Relaxed structures: Ti3WRu4

One point defect at a time was put into Ti3WRu4: Ru-on-Ti antisite (site 2 of 2); Ru vacancy (next to 7 Ti and 1 W). The perfect cell has 32 atoms. Its lattice was held, and the atoms relaxed.

A neutral Ru-on-Ti antisite (site 2 of 2) in Ti3WRu4 (R-3m), 32-atom cell, relaxed in r2SCAN:
{"group": "R3m", "cell": {"a": 8.69, "c": 21.309}, "sites": [["Ru", "3a", 0, 0, 0.0169], ["Ru", "3a", 0, 0, 0.1431], ["Ru", "3a", 0, 0, 0.3773], ["Ru", "3a", 0, 0, 0.6224], ["Ru", "3a", 0, 0, 0.8734], ["Ru", "9b", 0.0021, 0.5011, 0.1255], ["Ru", "9b", 0.0177, 0.5089, 0.3716], ["Ru", "9b", 0.1682, 0.3365, 0.9558], ["Ru", "9b", 0.1701, 0.3401, 0.209], ["Ti", "3a", 0, 0, 0.2569], ["Ti", "3a", 0, 0, 0.7498], ["Ti", "9b", 0.0313, 0.5156, 0.7465], ["Ti", "9b", 0.1669, 0.3338, 0.3341], ["Ti", "9b", 0.1718, 0.3435, 0.5843], ["W", "3a", 0, 0, 0.4984], ["W", "9b", 0.1687, 0.3374, 0.8311]]}

A neutral Ru-on-Ti antisite (site 2 of 2) in Ti3WRu4 (R-3m), 32-atom cell, relaxed in PBEsol:
{"group": "R3m", "cell": {"a": 8.639, "c": 21.197}, "sites": [["Ru", "3a", 0, 0, 0.1258], ["Ru", "3a", 0, 0, 0.3774], ["Ru", "3a", 0, 0, 0.6231], ["Ru", "3a", 0, 0, 0.8575], ["Ru", "3a", 0, 0, 0.983], ["Ru", "9b", 0.0023, 0.5012, 0.3774], ["Ru", "9b", 0.0063, 0.5032, 0.1241], ["Ru", "9b", 0.168, 0.3359, 0.208], ["Ru", "9b", 0.1754, 0.3508, 0.962], ["Ti", "3a", 0, 0, 0.2498], ["Ti", "3a", 0, 0, 0.7431], ["Ti", "9b", 0.0005, 0.5003, 0.9992], ["Ti", "9b", 0.0096, 0.5048, 0.7491], ["Ti", "9b", 0.1815, 0.363, 0.5865], ["W", "3a", 0, 0, 0.5015], ["W", "9b", 0.0035, 0.5017, 0.5026]]}

A neutral Ru vacancy (next to 7 Ti and 1 W) in Ti3WRu4 (R-3m), 32-atom cell, relaxed in r2SCAN:
{"group": "R3m", "cell": {"a": 8.69, "c": 21.309}, "sites": [["Ru", "3a", 0, 0, 0.1262], ["Ru", "3a", 0, 0, 0.6241], ["Ru", "3a", 0, 0, 0.8744], ["Ru", "9b", 0.0029, 0.5015, 0.6241], ["Ru", "9b", 0.0034, 0.5017, 0.8751], ["Ru", "9b", 0.1668, 0.3337, 0.7086], ["Ru", "9b", 0.169, 0.3381, 0.4595], ["Ti", "3a", 0, 0, 0.0013], ["Ti", "3a", 0, 0, 0.256], ["Ti", "3a", 0, 0, 0.7485], ["Ti", "9b", 0.0038, 0.5019, 0.2501], ["Ti", "9b", 0.0071, 0.5036, 0.0011], ["Ti", "9b", 0.1744, 0.3488, 0.0823], ["W", "3a", 0, 0, 0.4942], ["W", "9b", 0.1673, 0.3346, 0.8327]]}

A neutral Ru vacancy (next to 7 Ti and 1 W) in Ti3WRu4 (R-3m), 32-atom cell, relaxed in PBEsol:
{"group": "R3m", "cell": {"a": 8.639, "c": 21.197}, "sites": [["Ru", "3a", 0, 0, 0.1256], ["Ru", "3a", 0, 0, 0.376], ["Ru", "3a", 0, 0, 0.8742], ["Ru", "9b", 0.0005, 0.5002, 0.6249], ["Ru", "9b", 0.0048, 0.5024, 0.8738], ["Ru", "9b", 0.1682, 0.3364, 0.4582], ["Ru", "9b", 0.1684, 0.3368, 0.7092], ["Ti", "3a", 0, 0, 0.2516], ["Ti", "3a", 0, 0, 0.744], ["Ti", "3a", 0, 0, 0.9988], ["Ti", "9b", 0.0154, 0.5077, 0.2512], ["Ti", "9b", 0.1683, 0.3366, 0.0831], ["Ti", "9b", 0.1704, 0.3408, 0.3321], ["W", "3a", 0, 0, 0.5053], ["W", "9b", 0.0016, 0.5008, 0.5006]]}
